Computed properties of Mo4ZrS10 (P-3m1)

This crystal was modelled from Hf4ZrS10 (P-3m1; itself made from HfS2 by substitution) by replacing Hf by Mo.

Structure relaxed by rev-vdW-DF2 in the program VASP. Also run on that structure: the hybrid HSE06 (VASP) and TASK (VASP).

Computing times, on virtual CPUs of a shared Intel Xeon server
Method | k-points | One run
rev-vdW-DF2 (VASP) | 11×11×1 | not given
TASK (VASP) | 11×11×1 | not given
HSE06 (VASP) | 10×10×1 | not given
PBEsol+DMFT (w2dynamics) | 12×12×1 | 17 min on 8 CPUs
One run is the wall time to compute the 15-atom cell from scratch, at fixed geometry with those k-points, plus any analysis of its bands, orbitals and charges, which differs between methods. HSE06 (VASP) takes its exact exchange from every second k-point along each axis. DMFT's k-points and times are for primitive cells, which can have fewer atoms, and one run covers its bands and all the iterations of its loop.

A machine-learned potential finds that this structure, once disturbed, distorts and gains at least 87 meV per atom. The formation energy's elemental references include the S8 molecule. HSE06 tends to make a metal's bands too wide and its moments too large, so a GGA is often nearer to measurement. TASK is a meta-GGA for band gaps, whose exchange depends strongly on the kinetic energy density, with LDA correlation. The density of states is a broadened average over interpolated bands, and can be 20% or more from the value at the Fermi level itself.

Trigonal, P-3m1 (No. 164), with a = 3.303 Å, c = 28.871 Å
S 2d (1/3, 2/3, 0.2550), 2d (2/3, 1/3, 0.3483), 2d (1/3, 2/3, 0.0565), 2d (2/3, 1/3, 0.1498), 2d (1/3, 2/3, 0.4536)
Zr 1a (0, 0, 0)
Mo 2c (0, 0, 0.4009), 2c (0, 0, 0.2024)

Property | Method and value
Formation energy (eV/atom) | rev-vdW-DF2 gives −0.894
Volume per atom (Å³) | rev-vdW-DF2 gives 18.19
Density of states within 0.4 eV of E_F (states/eV per atom) | rev-vdW-DF2 gives 0.48, HSE06 gives 0.29, TASK gives 0.39

It has no band gap in rev-vdW-DF2, and the states at the Fermi level are mainly Mo d and S p. It has none in HSE06 either. Dynamical mean-field theory (PBEsol+DMFT in w2dynamics; U = 3.2 eV and J = 0.53 eV on Mo d; a static U of 3 eV on S p) describes the paramagnet at 600 K. Such results depend on U and J, and some true Mott insulators stay metals. The paramagnet is a Fermi liquid. It has a mass enhancement of 1.1 and no large unscreened d moment.